Relaxed structures: VPt3Zn2

Films of VPt3Zn2 were cut with (110) or (101) faces. Each has the bulk's composition, and bare surfaces. Indices refer to the conventional cell of the ordered crystal (P4/mmm). On the tetragonal axes of the simpler crystal in which V and Zn aren't told apart, (110) is of the type {110} and (101) is of the type {301}. The in-plane lattice was held at the bulk's, and all atoms relaxed.

VPt3Zn2 (P4/mmm), relaxed in r2SCAN+SOC:
{"group": "P4/mmm", "cell": {"a": 2.777, "c": 10.972}, "sites": [["Pt", "1d", 0.5, 0.5, 0.5], ["Pt", "2h", 0.5, 0.5, 0.1648], ["V", "1a", 0, 0, 0], ["Zn", "2g", 0, 0, 0.3361]]}

The (110) surface of VPt3Zn2 (P4/mmm), 7.8 Å film, relaxed in r2SCAN:
24
Lattice="10.9468 0 0 0 3.936 0 0 0 18.8659" pbc="T T F"
Zn 3.679 1.968 6.284
Zn 7.268 1.968 6.284
Pt 5.473 0 6.459
Pt 1.81 0 6.557
Pt 9.136 0 6.557
V 0 1.968 6.757
Zn 3.723 0 8.389
Zn 7.224 0 8.389
Pt 5.473 1.968 8.424
V 0 0 8.47
Pt 1.866 1.968 8.471
Pt 9.081 1.968 8.471
Pt 1.866 0 10.395
Pt 5.473 0 10.442
Pt 9.081 0 10.395
V 0 1.968 10.396
Zn 3.723 1.968 10.477
Zn 7.224 1.968 10.477
V 0 0 12.109
Pt 1.81 1.968 12.309
Pt 9.136 1.968 12.309
Pt 5.473 1.968 12.407
Zn 3.679 0 12.581
Zn 7.268 0 12.581

The (110) surface of VPt3Zn2 (P4/mmm), 7.8 Å film, relaxed in PBEsol:
24
Lattice="10.9297 0 0 0 3.9107 0 0 0 18.8659" pbc="T T F"
Zn 3.669 1.955 6.307
Zn 7.261 1.955 6.307
Pt 5.465 0 6.486
Pt 1.801 0 6.571
Pt 9.129 0 6.571
V 0 1.955 6.755
Zn 3.706 0 8.4
Zn 7.223 0 8.4
Pt 5.465 1.955 8.432
V 0 0 8.48
Pt 1.847 1.955 8.473
Pt 9.083 1.955 8.473
Pt 1.847 0 10.393
Pt 5.465 0 10.434
Pt 9.083 0 10.393
V 0 1.955 10.386
Zn 3.706 1.955 10.465
Zn 7.223 1.955 10.465
V 0 0 12.111
Pt 1.801 1.955 12.295
Pt 9.129 1.955 12.295
Pt 5.465 1.955 12.38
Zn 3.669 0 12.559
Zn 7.261 0 12.559

The (110) surface of VPt3Zn2 (P4/mmm), 7.8 Å film, relaxed in r2SCAN+SOC:
24
Lattice="10.972 0 0 0 3.9279 0 0 0 18.8659" pbc="T T F"
Zn 3.685 1.964 6.292
Zn 7.287 1.964 6.292
Pt 5.486 0 6.472
Pt 1.814 0 6.565
Pt 9.158 0 6.565
V 0 1.964 6.75
Zn 3.727 0 8.394
Zn 7.245 0 8.394
Pt 5.486 1.964 8.426
V 0 0 8.465
Pt 1.861 1.964 8.473
Pt 9.111 1.964 8.473
Pt 1.861 0 10.393
Pt 5.486 0 10.44
Pt 9.111 0 10.393
V 0 1.964 10.401
Zn 3.727 1.964 10.472
Zn 7.245 1.964 10.472
V 0 0 12.116
Pt 1.814 1.964 12.3
Pt 9.158 1.964 12.3
Pt 5.486 1.964 12.394
Zn 3.685 0 12.574
Zn 7.287 0 12.574

The (101) surface of VPt3Zn2 (P4/mmm), 10.7 Å film, relaxed in r2SCAN:
24
Lattice="11.295 0 0 0 2.7831 0 0 0 22.8428" pbc="T T F"
Pt 1.355 1.392 6.252
Zn 7.316 0 6.634
Pt 5.23 1.392 7.242
V 11.114 0 7.659
Zn 2.999 0 7.751
Pt 8.997 1.392 8.105
Zn 6.318 0 9.103
Pt 0.998 1.392 9.459
Pt 3.997 1.392 9.828
V 10.06 0 10.202
Pt 7.862 1.392 10.738
Zn 2.36 0 11.301
Zn 5.538 0 11.542
Pt 0.036 1.392 12.105
V 9.133 0 12.641
Pt 3.901 1.392 13.015
Pt 6.9 1.392 13.384
Zn 1.58 0 13.74
Pt 10.196 1.392 14.738
Zn 4.899 0 15.091
V 8.079 0 15.183
Pt 2.668 1.392 15.6
Zn 0.582 0 16.209
Pt 6.543 1.392 16.591

The (101) surface of VPt3Zn2 (P4/mmm), 10.7 Å film, relaxed in PBEsol:
24
Lattice="11.2741 0 0 0 2.7653 0 0 0 22.8428" pbc="T T F"
Pt 1.302 1.383 6.381
Zn 7.211 0 6.637
Pt 5.15 1.383 7.316
V 10.947 0 7.68
Zn 2.959 0 7.85
Pt 8.839 1.383 8.167
Zn 6.338 0 9.132
Pt 0.959 1.383 9.413
Pt 4.022 1.383 9.891
V 10.009 0 10.174
Pt 7.845 1.383 10.811
Zn 2.314 0 11.263
Zn 5.569 0 11.58
Pt 0.038 1.383 12.032
V 9.148 0 12.669
Pt 3.861 1.383 12.951
Pt 6.924 1.383 13.429
Zn 1.546 0 13.711
Pt 10.318 1.383 14.676
Zn 4.924 0 14.993
V 8.211 0 15.163
Pt 2.733 1.383 15.527
Zn 0.672 0 16.206
Pt 6.581 1.383 16.462

The (101) surface of VPt3Zn2 (P4/mmm), 10.7 Å film, relaxed in r2SCAN+SOC:
24
Lattice="11.3181 0 0 0 2.7774 0 0 0 22.8428" pbc="T T F"
Pt 1.339 1.389 6.291
Zn 7.304 0 6.636
Pt 5.221 1.389 7.258
V 11.09 0 7.668
Zn 2.999 0 7.765
Pt 8.972 1.389 8.123
Zn 6.335 0 9.111
Pt 0.988 1.389 9.45
Pt 4.012 1.389 9.84
V 10.071 0 10.198
Pt 7.875 1.389 10.755
Zn 2.357 0 11.29
Zn 5.557 0 11.552
Pt 0.039 1.389 12.088
V 9.161 0 12.645
Pt 3.902 1.389 13.003
Pt 6.926 1.389 13.393
Zn 1.579 0 13.732
Pt 10.261 1.389 14.719
Zn 4.915 0 15.078
V 8.143 0 15.174
Pt 2.693 1.389 15.585
Zn 0.61 0 16.207
Pt 6.575 1.389 16.552
